Relaxed structures: Mo3ReSe4Te4

A uniaxial stress strained Mo3ReSe4Te4 along [010]. Positive strain is tensile. Indices refer to the conventional cell of the ordered crystal (Pm). The atoms and the rest of the lattice relaxed, so that the only stress is the imposed one.

Mo3ReSe4Te4 (Pm), unstable to distortion according to a learned potential, relaxed in rev-vdW-DF2 (VASP):
{"group": "Pm", "cell": {"a": 5.949, "b": 3.376, "c": 13.592, "beta": 90.02}, "sites": [["Mo", "1a", 0.8348, 0, 0.2386], ["Mo", "1b", 0.335, 0.5, 0.2388], ["Mo", "1b", 0.6195, 0.5, 0.7551], ["Re", "1a", 0.2077, 0, 0.7549], ["Se", "1a", 0.1673, 0, 0.1192], ["Se", "1b", 0.3248, 0.5, 0.8872], ["Se", "1b", 0.3253, 0.5, 0.6225], ["Se", "1b", 0.6663, 0.5, 0.1189], ["Te", "1a", 0.1672, 0, 0.377], ["Te", "1a", 0.8424, 0, 0.6291], ["Te", "1a", 0.8427, 0, 0.8815], ["Te", "1b", 0.667, 0.5, 0.3772]]}

Mo3ReSe4Te4 (Pm), -0.5% uniaxial strain along [010], relaxed in r2SCAN+rVV10 (VASP):
{"group": "Pm", "cell": {"a": 5.981, "b": 3.366, "c": 13.698, "beta": 90.03}, "sites": [["Mo", "1a", 0.8346, 0, 0.2385], ["Mo", "1b", 0.3348, 0.5, 0.2386], ["Mo", "1b", 0.618, 0.5, 0.7554], ["Re", "1a", 0.209, 0, 0.7551], ["Se", "1a", 0.1666, 0, 0.1211], ["Se", "1b", 0.3248, 0.5, 0.885], ["Se", "1b", 0.3252, 0.5, 0.6253], ["Se", "1b", 0.6658, 0.5, 0.1208], ["Te", "1a", 0.1665, 0, 0.3745], ["Te", "1a", 0.844, 0, 0.6321], ["Te", "1a", 0.8444, 0, 0.879], ["Te", "1b", 0.6661, 0.5, 0.3746]]}

Mo3ReSe4Te4 (Pm), -0.5% uniaxial strain along [010], relaxed in rev-vdW-DF2 (VASP):
{"group": "Pm", "cell": {"a": 5.96, "b": 3.358, "c": 13.608, "beta": 90.02}, "sites": [["Mo", "1a", 0.8348, 0, 0.2387], ["Mo", "1b", 0.335, 0.5, 0.2389], ["Mo", "1b", 0.619, 0.5, 0.755], ["Re", "1a", 0.2081, 0, 0.7548], ["Se", "1a", 0.1668, 0, 0.1193], ["Se", "1b", 0.3254, 0.5, 0.8873], ["Se", "1b", 0.3259, 0.5, 0.6222], ["Se", "1b", 0.6658, 0.5, 0.1189], ["Te", "1a", 0.1665, 0, 0.3771], ["Te", "1a", 0.843, 0, 0.6292], ["Te", "1a", 0.8434, 0, 0.8813], ["Te", "1b", 0.6663, 0.5, 0.3773]]}

Mo3ReSe4Te4 (Pm), +0.5% uniaxial strain along [010], relaxed in r2SCAN+rVV10 (VASP):
{"group": "Pm", "cell": {"a": 5.959, "b": 3.4, "c": 13.667, "beta": 90.02}, "sites": [["Mo", "1a", 0.8352, 0, 0.2385], ["Mo", "1b", 0.3352, 0.5, 0.2386], ["Mo", "1b", 0.6197, 0.5, 0.7554], ["Re", "1a", 0.2072, 0, 0.7552], ["Se", "1a", 0.1681, 0, 0.1211], ["Se", "1b", 0.3231, 0.5, 0.8845], ["Se", "1b", 0.3237, 0.5, 0.6258], ["Se", "1b", 0.6672, 0.5, 0.1208], ["Te", "1a", 0.1679, 0, 0.3745], ["Te", "1a", 0.8424, 0, 0.6317], ["Te", "1a", 0.8427, 0, 0.8795], ["Te", "1b", 0.6676, 0.5, 0.3746]]}

Mo3ReSe4Te4 (Pm), +0.5% uniaxial strain along [010], relaxed in rev-vdW-DF2 (VASP):
{"group": "Pm", "cell": {"a": 5.94, "b": 3.392, "c": 13.571, "beta": 90.01}, "sites": [["Mo", "1a", 0.8351, 0, 0.2386], ["Mo", "1b", 0.3352, 0.5, 0.2388], ["Mo", "1b", 0.6205, 0.5, 0.7551], ["Re", "1a", 0.2065, 0, 0.7549], ["Se", "1a", 0.1681, 0, 0.1191], ["Se", "1b", 0.324, 0.5, 0.8869], ["Se", "1b", 0.3246, 0.5, 0.6228], ["Se", "1b", 0.6671, 0.5, 0.1188], ["Te", "1a", 0.1679, 0, 0.3771], ["Te", "1a", 0.8416, 0, 0.6288], ["Te", "1a", 0.8418, 0, 0.8818], ["Te", "1b", 0.6676, 0.5, 0.3772]]}

Mo3ReSe4Te4 (Pm), +1% uniaxial strain along [010], relaxed in r2SCAN+rVV10 (VASP):
{"group": "Pm", "cell": {"a": 5.947, "b": 3.417, "c": 13.65, "beta": 90.01}, "sites": [["Mo", "1a", 0.8353, 0, 0.2385], ["Mo", "1b", 0.3353, 0.5, 0.2386], ["Mo", "1b", 0.6208, 0.5, 0.7554], ["Re", "1a", 0.2064, 0, 0.7552], ["Se", "1a", 0.1687, 0, 0.121], ["Se", "1b", 0.3225, 0.5, 0.8841], ["Se", "1b", 0.323, 0.5, 0.6261], ["Se", "1b", 0.6677, 0.5, 0.1208], ["Te", "1a", 0.1685, 0, 0.3745], ["Te", "1a", 0.8416, 0, 0.6314], ["Te", "1a", 0.8419, 0, 0.8798], ["Te", "1b", 0.6681, 0.5, 0.3746]]}

Mo3ReSe4Te4 (Pm), +1% uniaxial strain along [010], relaxed in rev-vdW-DF2 (VASP):
{"group": "Pm", "cell": {"a": 5.93, "b": 3.409, "c": 13.551, "beta": 90.01}, "sites": [["Mo", "1a", 0.8352, 0, 0.2387], ["Mo", "1b", 0.3353, 0.5, 0.2389], ["Mo", "1b", 0.6217, 0.5, 0.755], ["Re", "1a", 0.2056, 0, 0.7548], ["Se", "1a", 0.1687, 0, 0.1192], ["Se", "1b", 0.3234, 0.5, 0.8865], ["Se", "1b", 0.324, 0.5, 0.623], ["Se", "1b", 0.6676, 0.5, 0.1189], ["Te", "1a", 0.1685, 0, 0.3772], ["Te", "1a", 0.8408, 0, 0.6284], ["Te", "1a", 0.8412, 0, 0.882], ["Te", "1b", 0.6681, 0.5, 0.3773]]}

Mo3ReSe4Te4 (Pm), +1% uniaxial strain along [010], other dimensions held, relaxed in r2SCAN+rVV10 (VASP):
{"group": "Pm", "cell": {"a": 5.969, "b": 3.417, "c": 13.687, "beta": 90.02}, "sites": [["Mo", "1a", 0.8354, 0, 0.2384], ["Mo", "1b", 0.3354, 0.5, 0.2385], ["Mo", "1b", 0.62, 0.5, 0.7554], ["Re", "1a", 0.2068, 0, 0.7552], ["Se", "1a", 0.1684, 0, 0.1214], ["Se", "1b", 0.3226, 0.5, 0.8839], ["Se", "1b", 0.3231, 0.5, 0.6265], ["Se", "1b", 0.6675, 0.5, 0.1212], ["Te", "1a", 0.1684, 0, 0.374], ["Te", "1a", 0.842, 0, 0.6321], ["Te", "1a", 0.8423, 0, 0.8792], ["Te", "1b", 0.668, 0.5, 0.374]]}

Mo3ReSe4Te4 (Pm), +1% uniaxial strain along [010], other dimensions held, relaxed in rev-vdW-DF2 (VASP):
{"group": "Pm", "cell": {"a": 5.949, "b": 3.409, "c": 13.591, "beta": 90.03}, "sites": [["Mo", "1a", 0.8353, 0, 0.2387], ["Mo", "1b", 0.3354, 0.5, 0.2389], ["Mo", "1b", 0.6207, 0.5, 0.755], ["Re", "1a", 0.2063, 0, 0.7549], ["Se", "1a", 0.1684, 0, 0.1196], ["Se", "1b", 0.3235, 0.5, 0.8862], ["Se", "1b", 0.324, 0.5, 0.6234], ["Se", "1b", 0.6674, 0.5, 0.1193], ["Te", "1a", 0.1684, 0, 0.3767], ["Te", "1a", 0.8411, 0, 0.6292], ["Te", "1a", 0.8415, 0, 0.8814], ["Te", "1b", 0.6681, 0.5, 0.3768]]}
